BiInSb2Te6 (C2)

This crystal was derived from BiInSb2Te6 (Imm2; itself made from Sb2Te3 by substitution) by rearranging the Sb and Bi atoms into a pattern of space group C2.

How was it computed?
We optimised the atoms and lattice with plane-wave PBEsol in VASP, keeping the symmetry. We then ran the hybrid HSE06 (VASP) on the result.

Computing times, on virtual CPUs of a shared Intel Xeon server
Method | k-points | One run
PBEsol (VASP) | 4×4×4 | 2.3 min on 12 CPUs
r2SCAN (VASP) | 4×4×4 | 5 min on 12 CPUs
TM (VASP) | 4×4×4 | 4.4 min on 12 CPUs
HSE06 (VASP) | 4×4×4 | 63 min on 16 CPUs
One run is the wall time to compute the 20-atom cell from scratch, at fixed geometry with those k-points, plus any analysis of its bands, orbitals and charges, which differs between methods. HSE06 (VASP) takes its exact exchange from every second k-point along each axis.

HSE06 tends to make a metal's bands too wide and its moments too large, so a GGA is often nearer to measurement. The density of states is a broadened average over interpolated bands, and can be 20% or more from the value at the Fermi level itself. The k-mesh alone changes the proportions of a cell here by 5.0%, so axial ratios and single lattice constants are uncertain by about that much. The k-mesh alone can make changes of about 3% in the density of states, so its trend here is hardly resolved.

Where are the atoms?
data_BiInSb2Te6
_symmetry_space_group_name_H-M 'C2'
_symmetry_Int_Tables_number 5
_cell_length_a 7.836
_cell_length_b 22.543
_cell_length_c 7.483
_cell_angle_alpha 90
_cell_angle_beta 109.84
_cell_angle_gamma 90
loop_
_atom_site_label
_atom_site_fract_x
_atom_site_fract_y
_atom_site_fract_z
In1 0 0.6475 0
In2 0 0.1497 0.5
Sb1 0 0.8508 0
Bi1 0 0.3484 0.5
Bi2 0 0.0537 0
Sb2 0 0.5541 0.5
Te1 0.2521 0.356 0.2473
Te2 0.255 0.1461 0.2545
Te3 0.2486 0.9472 0.2483
Te4 0.2517 0.0503 0.7461
Te5 0.2462 0.7506 0.2451
Te6 0 0.2476 0
Te7 0 0.7504 0.5
Sb3 0 0.4487 0
Sb4 0 0.9487 0.5

What is known of its stability?
At 0 K, the machine-learned potential PET-OMAD-S finds no imaginary vibration in a supercell of 80 atoms. In PBEsol another ordering, of space group C2, lies 3 meV/atom lower.

What does the calculation predict?
Method | Formation energy (eV/atom) | Volume per atom (Å³) | Density of states within 0.4 eV of E_F (states/eV per atom)
PBEsol | −0.093 | 31.09 | 0.46
HSE06 | n/a | n/a | 0.36

It has no band gap in PBEsol. It has none in HSE06 either.